Relaxed structures: PdIrGe

Hydrostatic pressure was applied to PdIrGe. The atoms and the lattice relaxed at each pressure.

PdIrGe (P63/mmc), at 4 GPa, relaxed in PBEsol (Quantum ESPRESSO):
{"group": "P6_3/mmc", "cell": {"a": 4.208, "c": 5.507}, "sites": [["Ge", "2c", "1/3", "2/3", 0.25], ["Ir", "2a", 0, 0, 0], ["Pd", "2d", "1/3", "2/3", 0.75]]}

PdIrGe (P63/mmc), at 8 GPa, relaxed in PBEsol (Quantum ESPRESSO):
{"group": "P6_3/mmc", "cell": {"a": 4.189, "c": 5.473}, "sites": [["Ge", "2c", "1/3", "2/3", 0.25], ["Ir", "2a", 0, 0, 0], ["Pd", "2d", "1/3", "2/3", 0.75]]}

PdIrGe (P63/mmc), at 16 GPa, relaxed in PBEsol (Quantum ESPRESSO):
{"group": "P6_3/mmc", "cell": {"a": 4.154, "c": 5.414}, "sites": [["Ge", "2c", "1/3", "2/3", 0.25], ["Ir", "2a", 0, 0, 0], ["Pd", "2d", "1/3", "2/3", 0.75]]}
